Relaxed structures: MgS

Films of MgS with (110) faces were cut to different thicknesses. Each has the bulk's composition, and bare surfaces. The in-plane lattice was held at the bulk's, and all atoms relaxed.

The (110) surface of MgS (Fm-3m), 5.5 Å film, relaxed in PBEsol (Quantum ESPRESSO):
6
Lattice="3.6628 0 0 0 5.18 0 0 0 16.672" pbc="T T F"
S 1.831 0 6.485
Mg 1.831 2.59 6.668
Mg 0 0 8.336
S 0 2.59 8.336
Mg 1.831 2.59 10.004
S 1.831 0 10.187

The (110) surface of MgS (Fm-3m), 7.3 Å film, relaxed in PBEsol (Quantum ESPRESSO):
8
Lattice="3.6628 0 0 0 5.18 0 0 0 18.508" pbc="T T F"
S 1.831 0 6.409
Mg 1.831 2.59 6.797
Mg 0 0 8.077
S 0 2.59 8.393
S 1.831 0 10.115
Mg 1.831 2.59 10.431
Mg 0 0 11.711
S 0 2.59 12.099

The (110) surface of MgS (Fm-3m), 9.2 Å film, relaxed in PBEsol (Quantum ESPRESSO):
10
Lattice="3.6628 0 0 0 5.18 0 0 0 20.344" pbc="T T F"
S 1.831 0 6.464
Mg 1.831 2.59 6.731
Mg 0 0 8.213
S 0 2.59 8.354
S 1.831 0 10.172
Mg 1.831 2.59 10.172
S 0 2.59 11.99
Mg 0 0 12.131
Mg 1.831 2.59 13.613
S 1.831 0 13.88

The (110) surface of MgS (Fm-3m), 11.0 Å film, relaxed in PBEsol (Quantum ESPRESSO):
12
Lattice="3.6628 0 0 0 5.18 0 0 0 22.1799" pbc="T T F"
S 1.831 0 6.434
Mg 1.831 2.59 6.766
Mg 0 0 8.142
S 0 2.59 8.379
S 1.831 0 10.133
Mg 1.831 2.59 10.294
Mg 0 0 11.886
S 0 2.59 12.047
S 1.831 0 13.801
Mg 1.831 2.59 14.038
Mg 0 0 15.414
S 0 2.59 15.746
